Relaxed structures: LaRu3Si2

In LaRu3Si2, every Ru atom was replaced by Zn or Ir. Each began in the structure of LaRu3Si2, and the atoms and the lattice relaxed within its symmetry.

LaRu3Si2 (P6/mmm), relaxed in PBEsol (GPAW):
{"group": "P6/mmm", "cell": {"a": 5.623, "c": 3.59}, "sites": [["La", "1a", 0, 0, 0], ["Ru", "3g", 0, 0.5, 0.5], ["Si", "2c", "1/3", "2/3", 0]]}

LaRu3Si2 (P6/mmm), relaxed in PBE+rVV10L (VASP):
{"group": "P6/mmm", "cell": {"a": 5.675, "c": 3.594}, "sites": [["La", "1a", 0, 0, 0], ["Ru", "3g", 0, 0.5, 0.5], ["Si", "2c", "1/3", "2/3", 0]]}

LaRu3Si2 (P6/mmm), relaxed in revTPSS (VASP):
{"group": "P6/mmm", "cell": {"a": 5.635, "c": 3.577}, "sites": [["La", "1a", 0, 0, 0], ["Ru", "3g", 0, 0.5, 0.5], ["Si", "2c", "1/3", "2/3", 0]]}

LaRu3Si2 (P6/mmm), relaxed in PBE (SIESTA):
{"group": "P6/mmm", "cell": {"a": 5.696, "c": 3.629}, "sites": [["La", "1a", 0, 0, 0], ["Ru", "3g", 0, 0.5, 0.5], ["Si", "2c", "1/3", "2/3", 0]]}

LaZn3Si2 (P6/mmm), relaxed in PBE+rVV10L (VASP):
{"group": "P6/mmm", "cell": {"a": 5.616, "c": 4.009}, "sites": [["La", "1a", 0, 0, 0], ["Si", "2c", "1/3", "2/3", 0], ["Zn", "3g", 0, 0.5, 0.5]]}

LaZn3Si2 (P6/mmm), relaxed in revTPSS (VASP):
{"group": "P6/mmm", "cell": {"a": 5.515, "c": 3.955}, "sites": [["La", "1a", 0, 0, 0], ["Si", "2c", "1/3", "2/3", 0], ["Zn", "3g", 0, 0.5, 0.5]]}

LaZn3Si2 (P6/mmm), relaxed in PBE (SIESTA):
{"group": "P6/mmm", "cell": {"a": 5.646, "c": 4.045}, "sites": [["La", "1a", 0, 0, 0], ["Si", "2c", "1/3", "2/3", 0], ["Zn", "3g", 0, 0.5, 0.5]]}

LaIr3Si2 (P6/mmm), unstable to distortion according to a learned potential, relaxed in PBE+rVV10L (VASP):
{"group": "P6/mmm", "cell": {"a": 5.642, "c": 3.687}, "sites": [["Ir", "3g", 0, 0.5, 0.5], ["La", "1a", 0, 0, 0], ["Si", "2c", "1/3", "2/3", 0]]}

LaIr3Si2 (P6/mmm), unstable to distortion according to a learned potential, relaxed in revTPSS (VASP):
{"group": "P6/mmm", "cell": {"a": 5.595, "c": 3.668}, "sites": [["Ir", "3g", 0, 0.5, 0.5], ["La", "1a", 0, 0, 0], ["Si", "2c", "1/3", "2/3", 0]]}
